Relaxed structures: HfZr3N4

In HfZr3N4, one N atom in 16 (next to 3 Hf and 3 Zr) was replaced by B, C or O. All runs used one cell of 32 atoms, in which the atoms and the lattice relaxed.

B substituting for N (next to 3 Hf and 3 Zr) in HfZr3N4 (P-6m2), 1 in 16, relaxed in r2SCAN (VASP):
{"group": "P3m1", "cell": {"a": 6.379, "c": 10.966}, "sites": [["B", "1a", 0, 0, 0.377], ["Hf", "1c", "2/3", "1/3", 0.4993], ["Hf", "3d", 0.1696, 0.3392, 0.499], ["N", "1a", 0, 0, 0.1221], ["N", "1a", 0, 0, 0.6248], ["N", "1a", 0, 0, 0.8743], ["N", "3d", 0.0002, 0.5001, 0.8743], ["N", "3d", 0.0003, 0.5002, 0.3782], ["N", "3d", 0.0046, 0.5023, 0.1243], ["N", "3d", 0.503, 0.0059, 0.6233], ["Zr", "1b", "1/3", "2/3", 0.2511], ["Zr", "1b", "1/3", "2/3", 0.7505], ["Zr", "1c", "2/3", "1/3", 0.9985], ["Zr", "3d", 0.1663, 0.3327, 0], ["Zr", "3d", 0.3324, 0.1662, 0.7493], ["Zr", "3d", 0.3381, 0.169, 0.2524]]}

B substituting for N (next to 3 Hf and 3 Zr) in HfZr3N4 (P-6m2), 1 in 16, relaxed in PBE (VASP):
{"group": "P3m1", "cell": {"a": 6.398, "c": 10.986}, "sites": [["B", "1a", 0, 0, 0.3765], ["Hf", "1c", "2/3", "1/3", 0.4995], ["Hf", "3d", 0.1695, 0.3389, 0.4995], ["N", "1a", 0, 0, 0.1226], ["N", "1a", 0, 0, 0.6249], ["N", "1a", 0, 0, 0.8744], ["N", "3d", 0.0002, 0.5001, 0.8743], ["N", "3d", 0.0003, 0.5001, 0.3777], ["N", "3d", 0.0044, 0.5022, 0.1242], ["N", "3d", 0.5026, 0.0053, 0.6238], ["Zr", "1b", "1/3", "2/3", 0.2508], ["Zr", "1b", "1/3", "2/3", 0.7505], ["Zr", "1c", "2/3", "1/3", 0.9989], ["Zr", "3d", 0.1663, 0.3327, 0.0003], ["Zr", "3d", 0.3325, 0.1663, 0.7492], ["Zr", "3d", 0.3381, 0.169, 0.2516]]}

C substituting for N (next to 3 Hf and 3 Zr) in HfZr3N4 (P-6m2), 1 in 16, relaxed in r2SCAN (VASP):
{"group": "P3m1", "cell": {"a": 6.359, "c": 10.957}, "sites": [["C", "1a", 0, 0, 0.3774], ["Hf", "1c", "2/3", "1/3", 0.4998], ["Hf", "3d", 0.1668, 0.3337, 0.4984], ["N", "1a", 0, 0, 0.1232], ["N", "1a", 0, 0, 0.6243], ["N", "1a", 0, 0, 0.8744], ["N", "3d", 0, 0.5, 0.8743], ["N", "3d", 0.0003, 0.5001, 0.3782], ["N", "3d", 0.0019, 0.5009, 0.1252], ["N", "3d", 0.5013, 0.0026, 0.6225], ["Zr", "1b", "1/3", "2/3", 0.2508], ["Zr", "1b", "1/3", "2/3", 0.7494], ["Zr", "1c", "2/3", "1/3", 0.9996], ["Zr", "3d", 0.1664, 0.3329, 0.9995], ["Zr", "3d", 0.3327, 0.1663, 0.7496], ["Zr", "3d", 0.3333, 0.1666, 0.2526]]}

C substituting for N (next to 3 Hf and 3 Zr) in HfZr3N4 (P-6m2), 1 in 16, relaxed in PBE (VASP):
{"group": "P3m1", "cell": {"a": 6.377, "c": 10.978}, "sites": [["C", "1a", 0, 0, 0.3769], ["Hf", "1c", "2/3", "1/3", 0.5001], ["Hf", "3d", 0.1668, 0.3335, 0.4987], ["N", "1a", 0, 0, 0.1234], ["N", "1a", 0, 0, 0.6246], ["N", "1a", 0, 0, 0.8745], ["N", "3d", 0, 0.5, 0.8743], ["N", "3d", 0.0003, 0.5001, 0.3777], ["N", "3d", 0.0018, 0.5009, 0.1251], ["N", "3d", 0.5012, 0.0024, 0.623], ["Zr", "1b", "1/3", "2/3", 0.2504], ["Zr", "1b", "1/3", "2/3", 0.7494], ["Zr", "1c", "2/3", "1/3", 0.9999], ["Zr", "3d", 0.1665, 0.3329, 0.9998], ["Zr", "3d", 0.3328, 0.1664, 0.7495], ["Zr", "3d", 0.3333, 0.1666, 0.2521]]}

O substituting for N (next to 3 Hf and 3 Zr) in HfZr3N4 (P-6m2), 1 in 16, relaxed in r2SCAN (VASP):
{"group": "P3m1", "cell": {"a": 6.342, "c": 10.96}, "sites": [["Hf", "1c", "2/3", "1/3", 0.4992], ["Hf", "3d", 0.1692, 0.3384, 0.503], ["N", "1a", 0, 0, 0.1279], ["N", "1a", 0, 0, 0.6186], ["N", "1a", 0, 0, 0.8739], ["N", "3d", 0, 0.5, 0.8742], ["N", "3d", 0.0008, 0.5004, 0.6221], ["N", "3d", 0.5002, 0.0003, 0.3783], ["N", "3d", 0.5004, 0.0008, 0.1255], ["O", "1a", 0, 0, 0.3784], ["Zr", "1b", "1/3", "2/3", 0.2516], ["Zr", "1b", "1/3", "2/3", 0.7503], ["Zr", "1c", "2/3", "1/3", 0.9988], ["Zr", "3d", 0.1666, 0.3333, 0.0002], ["Zr", "3d", 0.3333, 0.1666, 0.7487], ["Zr", "3d", 0.3375, 0.1688, 0.2484]]}

O substituting for N (next to 3 Hf and 3 Zr) in HfZr3N4 (P-6m2), 1 in 16, relaxed in PBE (VASP):
{"group": "P3m1", "cell": {"a": 6.361, "c": 10.985}, "sites": [["Hf", "1c", "2/3", "1/3", 0.4992], ["Hf", "3d", 0.1692, 0.3384, 0.503], ["N", "1a", 0, 0, 0.1278], ["N", "1a", 0, 0, 0.6193], ["N", "1a", 0, 0, 0.8741], ["N", "3d", 0.0008, 0.5004, 0.6226], ["N", "3d", 0.5, 0, 0.8743], ["N", "3d", 0.5001, 0.0003, 0.3777], ["N", "3d", 0.5004, 0.0008, 0.1254], ["O", "1a", 0, 0, 0.378], ["Zr", "1b", "1/3", "2/3", 0.2514], ["Zr", "1b", "1/3", "2/3", 0.7506], ["Zr", "1c", "2/3", "1/3", 0.9987], ["Zr", "3d", 0.1666, 0.3332, 0.0002], ["Zr", "3d", 0.3332, 0.1666, 0.749], ["Zr", "3d", 0.3377, 0.1689, 0.248]]}
